Relaxed structures: In2GeSiO7

In In2GeSiO7, every Si atom was replaced by Sn or Hf. Each began in the structure of In2GeSiO7, and the atoms and the lattice relaxed within its symmetry.

In2GeSnO7 (Cm), relaxed in PBEsol (Quantum ESPRESSO):
{"group": "Cm", "cell": {"a": 6.636, "b": 8.925, "c": 5.187, "beta": 100.78}, "sites": [["Ge", "2a", 0.2738, 0.5, 0.5897], ["In", "4b", 0.0027, 0.304, 0.0019], ["O", "2a", 0.0639, 0.5, 0.3137], ["O", "2a", 0.391, 0, 0.7872], ["O", "2a", 0.4701, 0.5, 0.4149], ["O", "4b", 0.2501, 0.1893, 0.2098], ["O", "4b", 0.2657, 0.3364, 0.7801], ["Sn", "2a", 0.2641, 0, 0.4109]]}
